Relaxed structures: La2Sb

Films of La2Sb with (100) faces were cut to different thicknesses. Each has the bulk's composition, and bare surfaces. The in-plane lattice was held at the bulk's, and all atoms relaxed.

The (100) surface of La2Sb (I4/mmm), 4.6 Å film, relaxed in PBEsol (Quantum ESPRESSO):
12
Lattice="4.5788 0 0 0 18.0077 0 0 0 15.2863" pbc="T T F"
La 0 0 6.065
La 0 9.004 6.391
La 2.289 3.424 6.5
La 2.289 14.584 6.5
Sb 2.289 6.723 6.949
Sb 2.289 11.284 6.949
Sb 0 2.281 8.338
Sb 0 15.727 8.338
La 0 5.58 8.786
La 0 12.427 8.786
La 2.289 0 8.896
La 2.289 9.004 9.221

The (100) surface of La2Sb (I4/mmm), 6.9 Å film, relaxed in PBEsol (Quantum ESPRESSO):
18
Lattice="4.5788 0 0 0 18.0077 0 0 0 17.5727" pbc="T T F"
La 0 9.004 5.898
La 0 0 6.483
Sb 2.289 6.698 6.498
Sb 2.289 11.31 6.498
La 2.289 3.401 6.74
La 2.289 14.607 6.74
La 2.289 0 8.786
Sb 0 2.426 8.786
La 0 5.866 8.786
La 2.289 9.004 8.786
La 0 12.142 8.786
Sb 0 15.582 8.786
La 2.289 3.401 10.832
La 2.289 14.607 10.832
La 0 0 11.09
Sb 2.289 6.698 11.075
Sb 2.289 11.31 11.075
La 0 9.004 11.674

The (100) surface of La2Sb (I4/mmm), 9.1 Å film, relaxed in PBEsol (Quantum ESPRESSO):
24
Lattice="4.5788 0 0 0 18.0077 0 0 0 19.859" pbc="T T F"
La 0 9.004 6.194
La 0 0 6.404
La 2.289 3.486 6.599
La 2.289 14.521 6.599
Sb 2.289 6.712 6.688
Sb 2.289 11.295 6.688
La 2.289 0 8.546
Sb 0 2.492 8.608
Sb 0 15.515 8.608
La 0 5.835 8.918
La 0 12.173 8.918
La 2.289 9.004 9.042
La 0 0 10.817
La 2.289 3.169 10.941
La 2.289 14.839 10.941
Sb 2.289 6.512 11.252
La 0 9.004 11.313
Sb 2.289 11.496 11.252
Sb 0 2.291 13.171
Sb 0 15.716 13.171
La 0 5.518 13.26
La 0 12.49 13.26
La 2.289 9.004 13.455
La 2.289 0 13.665
